Computed properties of Nb4Ni4SiGe3 (I4mm)

Nb4Ni4SiGe3 was derived from NbNiSi (P4/nmm) by replacing 75% of the Si by Ge in an ordered pattern.

We optimised the atoms and lattice with plane-wave r2SCAN, keeping the symmetry. For comparison we relaxed it with PBEsol and the machine-learned potential MACE-MPA-0.

Computing times, on virtual CPUs of a shared AMD EPYC server
Method | k-points | One run
r2SCAN | 6×6×6 | 86 s on 1 CPU
PBEsol | 6×6×6 | 57 s on 1 CPU
MACE-MPA-0 | n/a | under 1 s on 1 CPU
One run is the wall time to compute the 12-atom cell from scratch, at fixed geometry with those k-points, plus any analysis of its bands, orbitals and charges, which differs between methods.

The properties listed below are for a state with no moment on Ni. The density of states is a broadened average over interpolated bands, and can be 20% or more from the value at the Fermi level itself.

data_Nb4Ni4SiGe3
_symmetry_space_group_name_H-M 'I4mm'
_symmetry_Int_Tables_number 107
_cell_length_a 5.097
_cell_length_b 5.097
_cell_length_c 12.989
_cell_angle_alpha 90
_cell_angle_beta 90
_cell_angle_gamma 90
loop_
_atom_site_label
_atom_site_fract_x
_atom_site_fract_y
_atom_site_fract_z
Ge1 0 0 0.1328
Si1 0 0 0.6365
Ge2 0 0.5 0.3664
Ni1 0.2526 0.2526 0.248
Nb1 0 0 0.9276
Nb2 0 0 0.4336
Nb3 0 0.5 0.0724

Property | Method and value
Formation energy (eV/atom) | r2SCAN gives −0.542, PBEsol gives −0.581, MACE-MPA-0 gives −0.544
Volume per atom (Å³) | r2SCAN gives 14.06, PBEsol gives 13.86, MACE-MPA-0 gives 14.41
Bulk modulus (GPa) | PBEsol gives 208, MACE-MPA-0 gives 187
Density of states within 0.4 eV of E_F (states/eV per atom) | r2SCAN gives 0.69, PBEsol gives 0.72
Shear modulus (GPa) | PBEsol gives 90, MACE-MPA-0 gives 75
Debye temperature from elasticity (K) | PBEsol gives 451, MACE-MPA-0 gives 416

It has no band gap in r2SCAN, and the states at the Fermi level are mainly Ni d and Nb d.

At 0 K, r2SCAN finds no imaginary vibration at the zone centre.